Computed properties of Cd4ZnSeTe4 (Cm)

The starting structure is that of CdTe (F-43m), with 1/5 of the Te replaced by Se and 1/5 of the Cd replaced by Zn in one ordered arrangement.

HSE06: hybrid DFT (our DFT code), gave the structure
r2SCAN: meta-GGA DFT (our DFT code), relaxed for itself
PET-MAD-S 1.6: machine-learned potential, relaxed for itself

Computing times, on virtual CPUs of a shared AMD EPYC server
Method | k-points | One run
HSE06 (our DFT code) | 6×6×6 | 2.1 min on 16 CPUs
r2SCAN (our DFT code) | 6×6×6 | 4 min on 2 CPUs
MS0 (VASP) | 6×6×6 | not given
r2SCAN+D4 (our DFT code) | 6×6×6 | 1.8 min on 2 CPUs
PET-MAD-S 1.6 | n/a | under 1 s on 1 CPU
One run is the wall time to compute the 10-atom cell from scratch, at fixed geometry with those k-points, plus any analysis of its bands, orbitals and charges, which differs between methods.

Spin-orbit coupling is left out of the properties listed below, though the crystal holds Te.

data_Cd4ZnSeTe4
_symmetry_space_group_name_H-M 'Cm'
_symmetry_Int_Tables_number 8
_cell_length_a 14.974
_cell_length_b 4.519
_cell_length_c 11.057
_cell_angle_alpha 90
_cell_angle_beta 119.31
_cell_angle_gamma 90
loop_
_atom_site_label
_atom_site_fract_x
_atom_site_fract_y
_atom_site_fract_z
Zn1 0.6016 0 0.4146
Se1 0.5981 0 0.6368
Cd1 0.001 0 0.0121
Cd2 0.1902 0 0.7764
Cd3 0.8009 0 0.1994
Cd4 0.4068 0 0.5981
Te1 0.7923 0 0.4497
Te2 0.3995 0 0.8496
Te3 0.0112 0 0.2746
Te4 0.1985 0 0.0386

At 0 K, PBEsol in our DFT code finds no imaginary vibration at the zone centre.

Band gap (eV): HSE06 gives 1.46, r2SCAN gives 1.10
Formation energy (eV/atom): HSE06 gives −0.629, r2SCAN gives −0.597, PET-MAD-S 1.6 gives −0.615
Volume per atom (Å³): HSE06 gives 32.62, r2SCAN gives 32.43, PET-MAD-S 1.6 gives 32.40
Bulk modulus (GPa): PET-MAD-S 1.6 gives 41

In HSE06 the gap is direct. Local-orbital LDA in the program GPAW disagrees on the band gap, giving 0.39 eV. PBEsol in our DFT code disagrees on the band gap, giving 0.58 eV.